BaVF6 (R-3)

The starting structure is a calculated one, made by putting other elements into a structure from the Materials Project or the Crystallography Open Database and relaxing it with the learned potential PET-OMat.

Method
VASP relaxed the cell in r2SCAN, with PBE PAW potentials (F, V_sv, Ba_sv_GW), a 520 eV cutoff, Gaussian smearing of 0.02 eV. That geometry also served for PBEsol+U (VASP; U = 3.1 eV on V d). A copy was also relaxed with the hybrid HSE06 (VASP) and PBEsol (GPAW).

Computing times, on virtual CPUs of a shared Intel Xeon server
Method | k-points | One run
r2SCAN (VASP) | 6×6×6 | not given
r2SCAN (GPAW) | 6×6×6 | 3.1 min on 8 CPUs
PBEsol (GPAW) | 6×6×6 | 83 s on 6 CPUs
PBEsol+U (VASP) | 6×6×6 | not given
TASK (VASP) | 6×6×6 | not given
r2SCAN+SOC (VASP) | 6×6×6 | not given
HSE06 (VASP) | 3×3×3 | not given
One run is the wall time to compute the 8-atom cell from scratch, at fixed geometry with those k-points, plus any analysis of its bands, orbitals and charges, which differs between methods. Semilocal runs correct the energies, forces and stresses of HSE06 (VASP) for a coarse k-mesh, and a single run's time leaves them out.

The HSE06 k-mesh is coarse, which can put its gap about 0.05 eV off. Bulk BaVF6 was computed with parallel spins. At its relaxed geometry under PBEsol, one antiparallel start ends within 15 meV per magnetic atom, so the true order is left open.

Structure
The crystal is trigonal, R-3 (No. 148, hexagonal axes), with a = 7.339 Å, c = 7.101 Å. Its sites are F 18f (0.2522, 0.4347, 0.013); V 3b (0, 0, 1/2); Ba 3a (0, 0, 0). V has 6 F at 1.85 Å.

Properties
Property | r2SCAN | HSE06 | PBEsol | PBEsol+U
Band gap (eV) | 0.71 | 3.24 | 0.00 | 1.76
Formation energy (eV/atom) | −3.643 | −3.556 | −3.268 | n/a
Spin moment per atom (μB) | 0.12 | 0.12 | 0.12 | 0.12
Volume per atom (Å³) | 13.80 | 14.31 | 13.94 | n/a
Highest TO phonon at Γ (cm⁻¹) | n/a | n/a | 598 | n/a

In r2SCAN the valence edge is mainly V d; the conduction edge is mainly V d. PBEsol+DMFT in the program w2dynamics has no result, as its self-consistent loop didn't settle.

Stability
At 0 K, PBEsol finds it unstable against strain.